Relaxed structures: La2Rh4AuAs3

One point defect at a time was put into La2Rh4AuAs3: As vacancy (4-fold site); Rh vacancy (site 2 of 3); Rh vacancy (site 3 of 3). The perfect cell has 30 atoms. Its lattice was held, and the atoms relaxed.

A neutral As vacancy (4-fold site) in La2Rh4AuAs3 (P-4m2), 30-atom cell, relaxed in r2SCAN:
{"group": "C222", "cell": {"a": 5.989, "b": 17.968, "c": 10.545}, "sites": [["As", "4h", 0, 0.3373, 0.5], ["As", "4k", 0.25, 0.25, 0.859], ["As", "8l", 0.2483, 0.0856, 0.1191], ["Au", "2c", 0, 0.5, 0.5], ["Au", "4h", 0, 0.1468, 0.5], ["La", "4k", 0.25, 0.25, 0.2659], ["La", "8l", 0.2413, 0.0809, 0.7461], ["Rh", "2a", 0, 0, 0], ["Rh", "2b", 0, 0.5, 0], ["Rh", "4g", 0, 0.1706, 0], ["Rh", "4g", 0, 0.3312, 0], ["Rh", "4k", 0.25, 0.25, 0.624], ["Rh", "8l", 0.2194, 0.413, 0.3376]]}

A neutral As vacancy (4-fold site) in La2Rh4AuAs3 (P-4m2), 30-atom cell, relaxed in PBEsol:
{"group": "C222", "cell": {"a": 5.922, "b": 17.766, "c": 10.514}, "sites": [["As", "4h", 0, 0.3377, 0.5], ["As", "4k", 0.25, 0.25, 0.8595], ["As", "8l", 0.2486, 0.0853, 0.1201], ["Au", "2c", 0, 0.5, 0.5], ["Au", "4h", 0, 0.1483, 0.5], ["La", "4k", 0.25, 0.25, 0.265], ["La", "8l", 0.2413, 0.0807, 0.7464], ["Rh", "2a", 0, 0, 0], ["Rh", "2b", 0, 0.5, 0], ["Rh", "4g", 0, 0.1702, 0], ["Rh", "4g", 0, 0.3309, 0], ["Rh", "4k", 0.25, 0.25, 0.6259], ["Rh", "8l", 0.2216, 0.4134, 0.3388]]}

A neutral Rh vacancy (site 2 of 3) in La2Rh4AuAs3 (P-4m2), 30-atom cell, relaxed in r2SCAN:
{"group": "C222", "cell": {"a": 5.989, "b": 17.968, "c": 10.545}, "sites": [["As", "2d", 0, 0, 0.5], ["As", "4h", 0, 0.3385, 0.5], ["As", "4k", 0.25, 0.25, 0.8556], ["As", "8l", 0.2412, 0.4136, 0.1117], ["Au", "2c", 0, 0.5, 0.5], ["Au", "4h", 0, 0.1504, 0.5], ["La", "4k", 0.25, 0.25, 0.2692], ["La", "8l", 0.2438, 0.0811, 0.7525], ["Rh", "2a", 0, 0, 0], ["Rh", "4g", 0, 0.1677, 0], ["Rh", "4g", 0, 0.324, 0], ["Rh", "4k", 0.25, 0.25, 0.6232], ["Rh", "8l", 0.2336, 0.4188, 0.3336]]}

A neutral Rh vacancy (site 2 of 3) in La2Rh4AuAs3 (P-4m2), 30-atom cell, relaxed in PBEsol:
{"group": "C222", "cell": {"a": 5.922, "b": 17.766, "c": 10.514}, "sites": [["As", "2d", 0, 0, 0.5], ["As", "4h", 0, 0.3392, 0.5], ["As", "4k", 0.25, 0.25, 0.856], ["As", "8l", 0.237, 0.415, 0.1108], ["Au", "2c", 0, 0.5, 0.5], ["Au", "4h", 0, 0.1508, 0.5], ["La", "4k", 0.25, 0.25, 0.2687], ["La", "8l", 0.2416, 0.0812, 0.7521], ["Rh", "2a", 0, 0, 0], ["Rh", "4g", 0, 0.1672, 0], ["Rh", "4g", 0, 0.3234, 0], ["Rh", "4k", 0.25, 0.25, 0.6246], ["Rh", "8l", 0.2347, 0.4187, 0.3334]]}

A neutral Rh vacancy (site 3 of 3) in La2Rh4AuAs3 (P-4m2), 30-atom cell, relaxed in r2SCAN:
29
Lattice="4.2351 -4.2351 0 4.2351 8.4703 0 0 0 10.5447" pbc="T T T"
Rh 2.137 -2.109 0.004
Rh 6.333 2.109 0.004
As 2.13 0.038 1.382
As 2.106 4.197 1.382
As 6.353 4.235 1.402
La 4.235 6.353 2.574
La 4.197 -2.098 2.744
La 4.274 2.098 2.744
Rh 2.164 -0.087 3.797
Rh 6.306 0.087 3.797
Rh 6.353 4.235 3.822
As 4.225 -4.161 5.154
As 4.245 4.161 5.154
As 4.235 0 5.273
Au 2.118 2.118 5.372
Au 6.993 2.124 5.573
Au 5.712 6.346 5.573
Rh 4.005 -2.14 6.599
Rh 4.465 2.14 6.599
La 2.1 0.024 7.825
La 2.135 4.211 7.825
La 6.353 4.235 7.877
As 4.216 -2.091 9.069
As 4.254 2.091 9.069
As 4.235 6.353 9.253
Rh 4.236 -4.2 10.521
Rh 4.235 0 10.496
Rh 2.118 2.118 10.487
Rh 4.234 4.2 10.521

A neutral Rh vacancy (site 3 of 3) in La2Rh4AuAs3 (P-4m2), 30-atom cell, relaxed in PBEsol:
29
Lattice="4.1875 -4.1875 0 4.1875 8.375 0 0 0 10.5138" pbc="T T T"
As 2.104 0.032 1.378
As 2.083 4.155 1.378
As 6.281 4.188 1.398
La 4.188 6.281 2.577
La 4.16 -2.08 2.723
La 4.215 2.08 2.723
Rh 2.145 -0.109 3.787
Rh 6.23 0.109 3.787
Rh 6.281 4.188 3.814
As 4.185 -4.101 5.142
As 4.19 4.101 5.142
As 4.188 0 5.26
Au 2.094 2.094 5.336
Au 6.923 2.105 5.569
Au 5.64 6.27 5.569
Rh 3.957 -2.111 6.592
Rh 4.418 2.111 6.592
La 2.076 0.034 7.802
La 2.112 4.153 7.802
La 6.281 4.188 7.867
As 4.169 -2.067 9.045
As 4.206 2.067 9.045
As 4.188 6.281 9.194
Rh 4.187 -4.156 10.485
Rh 2.109 -2.086 10.512
Rh 4.188 0 10.467
Rh 2.094 2.094 10.459
Rh 6.266 2.086 10.512
Rh 4.188 4.156 10.485
